Relaxed structures: Pd2AuZn

In Pd2AuZn, a fraction x of the Pd atoms was replaced by Pt. Every composition used one cell of 8 atoms with 4 of these sites, and the atoms and the lattice relaxed.

Pd2AuZn (P4/mmm), relaxed in r2SCAN:
{"group": "P4/mmm", "cell": {"a": 2.943, "c": 6.953}, "sites": [["Au", "1c", 0.5, 0.5, 0], ["Pd", "2g", 0, 0, 0.2784], ["Zn", "1d", 0.5, 0.5, 0.5]]}

Pd2AuZn (P4/mmm), relaxed in PBEsol:
{"group": "P4/mmm", "cell": {"a": 2.912, "c": 6.937}, "sites": [["Au", "1c", 0.5, 0.5, 0], ["Pd", "2g", 0, 0, 0.2761], ["Zn", "1d", 0.5, 0.5, 0.5]]}

Pd3PtAu2Zn2 (I4mm), relaxed in PBEsol:
{"group": "I4mm", "cell": {"a": 4.112, "c": 13.977}, "sites": [["Au", "4b", 0, 0.5, 0.4994], ["Pd", "2a", 0, 0, 0.362], ["Pd", "2a", 0, 0, 0.6377], ["Pd", "2a", 0, 0, 0.8626], ["Pt", "2a", 0, 0, 0.1383], ["Zn", "4b", 0, 0.5, 0.2503]]}

PdPtAuZn (I4/mmm), relaxed in PBEsol:
{"group": "I4/mmm", "cell": {"a": 4.095, "c": 14.151}, "sites": [["Au", "4c", 0, 0.5, 0], ["Pd", "4e", 0, 0, 0.1375], ["Pt", "4e", 0, 0, 0.3625], ["Zn", "4d", 0, 0.5, 0.25]]}

PdPt3Au2Zn2 (I4mm), relaxed in PBEsol:
{"group": "I4mm", "cell": {"a": 4.049, "c": 14.534}, "sites": [["Au", "4b", 0, 0.5, 0.0008], ["Pd", "2a", 0, 0, 0.6367], ["Pt", "2a", 0, 0, 0.1371], ["Pt", "2a", 0, 0, 0.3629], ["Pt", "2a", 0, 0, 0.8629], ["Zn", "4b", 0, 0.5, 0.2494]]}

Pt2AuZn (P4/mmm), relaxed in r2SCAN:
{"group": "P4/mmm", "cell": {"a": 2.849, "c": 7.519}, "sites": [["Au", "1c", 0.5, 0.5, 0], ["Pt", "2g", 0, 0, 0.2745], ["Zn", "1d", 0.5, 0.5, 0.5]]}

Pt2AuZn (P4/mmm), relaxed in PBEsol:
{"group": "P4/mmm", "cell": {"a": 2.834, "c": 7.452}, "sites": [["Au", "1c", 0.5, 0.5, 0], ["Pt", "2g", 0, 0, 0.2727], ["Zn", "1d", 0.5, 0.5, 0.5]]}
